LuNi2B (P6222)

The starting structure is that of LuPt2B (P6222), with Pt replaced by Ni.

Method
VASP relaxed the atoms and the lattice in PBE, with PBE PAW potentials (B, Ni_pv, Lu_3), a 520 eV cutoff, Gaussian smearing of 0.1 eV and 6×6×4 k-points along the computed cell's own vectors. The spins are collinear and spin–orbit coupling is left out, so no moment has an orbital part. An atom's moment is the part within a sphere round it, so the atoms' moments needn't add up to the cell's.

Computing times, on virtual CPUs of a shared Intel Xeon server
Method | k-points | Work | Runs | Total CPU time
PBE (VASP) | 6×6×4 | 1 cell of 12 atoms, relaxed | 8 | 3.2 h
A total includes any relaxation, mostly from another method's geometry, and further runs for band edges, spin states, other properties or references, whose cells and meshes can differ.

The PBE formation energy is against the pure elements, each relaxed by the same method, and has no fitted corrections. In a test on known compounds, such values lay typically 0.05 eV per atom from measured enthalpies, and over 0.18 in one case of ten. It doesn't show whether the crystal is stable against other compounds.

Results
Property | Method and value
Net spin moment of the 12-atom cell | PBE gives 0.00 μB
Formation energy | PBE gives −0.563 eV/atom
Volume | PBE gives 12.99 Å³ per atom

In PBE the state given has no atom with a moment of 0.1 μB or more, and no gap or one of under 0.1 eV. Its spins started with sizes of 1.5 μB on Ni. The crystal was first relaxed from a start with parallel spins, and two other patterns of signs were then tried at that geometry. Both ended with much the same moments as the first. An order that wasn't tried may lie lower. The relaxation kept the symmetry of the atoms and their starting spins. Any distortions of under 0.02 Å were then averaged out.

Structure
The crystal is hexagonal, P6222 (No. 180), with a = 5.005 Å, c = 7.188 Å. These and the sites are of the conventional cell, and the computed one has 12 atoms.

Element | Site | Position | Spin moment in PBE (μB)
B | 3c | 1/2, 0, 0 | 0.00
Ni | 6j | 0.2868, 0.1434, 0.1667 | 0.00
Lu | 3d | 0, 1/2, 0.1667 | 0.00